Relaxed structures: SiC

Films of SiC with (10-10) faces were cut to different thicknesses. Hydrogen caps every broken bond. The in-plane lattice was held at the bulk's, and all atoms relaxed.

The (10-10) surface of SiC (P63mc), 5.3 Å film, hydrogen-capped, relaxed in PBEsol (VASP):
12
Lattice="3.0768 0 0 0 5.0524 0 0 0 19.3242" pbc="T T F"
H 1.538 2.984 6.475
H 1.538 0.276 6.872
C 1.538 0.642 7.918
Si 1.538 2.523 7.909
Si 0 0 8.772
C 0 3.164 8.776
C 0 0.638 10.548
Si 0 2.526 10.553
C 1.538 3.168 11.407
Si 1.538 5.05 11.415
H 1.538 2.802 12.452
H 1.538 0.458 12.849
